Magnetic moments of Li2MnS2O8 (P21/c)

The starting structure is Crystallography Open Database 4335951.

Method
VASP relaxed the atoms and the lattice in PBE+U, with PBE PAW potentials (Li_sv, O, S, Mn_pv), a 520 eV cutoff, Gaussian smearing of 0.05 eV, U = 3.9 eV on Mn d and 5×3×3 k-points along the computed cell's own vectors. r2SCAN was run once at that geometry, with no U, from the same starting spins. The spins are collinear and spin–orbit coupling is left out, so no moment has an orbital part. An atom's moment is the part within a sphere round it, so the atoms' moments needn't add up to the cell's. In a test, such moments on V to Ni lay typically 0.2 to 0.4 μB from measured ordered moments. In a test, a search of spin orders like the one below ended with antiparallel spins for three in four known antiferromagnets, and with parallel ones for seven in eight ferromagnets.

Computing times, on virtual CPUs of a shared Intel Xeon server
Method | k-points | Work | Runs | Total CPU time
PBE+U (VASP) | 5×3×3 | 1 cell of 26 atoms, relaxed | 4 | 79 min
r2SCAN (VASP) | 5×3×3 | 1 cell of 26 atoms, fixed geometry | 1 | 51 min
A total includes any relaxation, mostly from another method's geometry, and further runs for band edges, spin states, other properties or references, whose cells and meshes can differ.

The PBE+U formation energy is against the pure elements, each relaxed by the same method but with no U on Mn. It includes the fitted corrections of Wang et al. (2021) that the Materials Project uses: −0.687 eV for each O and −1.668 eV for each Mn. In a test on known compounds, such values lay typically 0.05 eV per atom from measured enthalpies, and over 0.18 in one case of ten. It doesn't show whether the crystal is stable against other compounds.

Structure
The crystal is monoclinic (P21/c). Its 26-atom cell in JSON:
{"lattice_angstrom": [[5.0483, 0.0, 0.0068], [0.0, 8.4273, 0.0], [-4.6356, 0.0, 7.7129]], "species": ["Li", "Li", "Li", "Li", "O", "O", "O", "O", "O", "O", "O", "O", "O", "O", "O", "O", "O", "O", "O", "O", "S", "S", "S", "S", "Mn", "Mn"], "fractional": [[0.0229, 0.6317, 0.1053], [0.9771, 0.1317, 0.3947], [0.9771, 0.3683, 0.8947], [0.0229, 0.8683, 0.6053], [0.175, 0.4144, 0.1475], [0.825, 0.9144, 0.3525], [0.825, 0.5856, 0.8525], [0.175, 0.0856, 0.6475], [0.1883, 0.1409, 0.2431], [0.8117, 0.6409, 0.2569], [0.8117, 0.8591, 0.7569], [0.1883, 0.3591, 0.7431], [0.2782, 0.354, 0.4387], [0.7218, 0.854, 0.0613], [0.7218, 0.646, 0.5613], [0.2782, 0.146, 0.9387], [0.6646, 0.2978, 0.3619], [0.3354, 0.7978, 0.1381], [0.3354, 0.7022, 0.6381], [0.6646, 0.2022, 0.8619], [0.3262, 0.3034, 0.2954], [0.6738, 0.8034, 0.2046], [0.6738, 0.6966, 0.7046], [0.3262, 0.1966, 0.7954], [0.0, 0.0, 0.0], [0.0, 0.5, 0.5]]}

Spin moments in μB, in the same order of atoms:
PBE+U: 0.00 0.00 0.00 0.00 0.00 0.00 0.00 0.00 0.01 −0.01 0.01 −0.01 −0.01 0.01 −0.01 0.01 −0.01 0.01 −0.01 0.01 0.00 0.00 0.00 0.00 4.66 −4.66
r2SCAN: 0.00 0.00 0.00 0.00 0.00 0.00 0.00 0.00 0.01 −0.01 0.01 −0.01 −0.02 0.02 −0.02 0.02 −0.02 0.02 −0.02 0.02 0.00 0.00 0.00 0.00 4.60 −4.60

Results
Property | Method and value
Net spin moment of the 26-atom cell | PBE+U gives 0.00 μB, r2SCAN gives 0.00 μB
Formation energy | PBE+U gives −2.202 eV/atom
Volume | PBE+U gives 12.63 Å³ per atom

In PBE+U the state given has antiparallel spins that cancel, and a gap at the computed k-points. Its spins started with sizes of 5 μB on Mn. The crystal was first relaxed from a start with parallel spins, and one other pattern of signs was then tried at that geometry. That lay 2 meV per atom of Mn below the first state, so it was relaxed in its turn and is the one given. The first had parallel spins, with a net moment of 10.00 μB for this cell. So small a difference leaves the true order open. The relaxation kept the symmetry of the atoms and their starting spins. Any distortions of under 0.02 Å were then averaged out.

Experiment
The measured ordered moment of Mn is 4.59 μB at 2 K (Reynaud et al., 2013; it includes the orbital moment), while PBE+U gives 4.66 μB.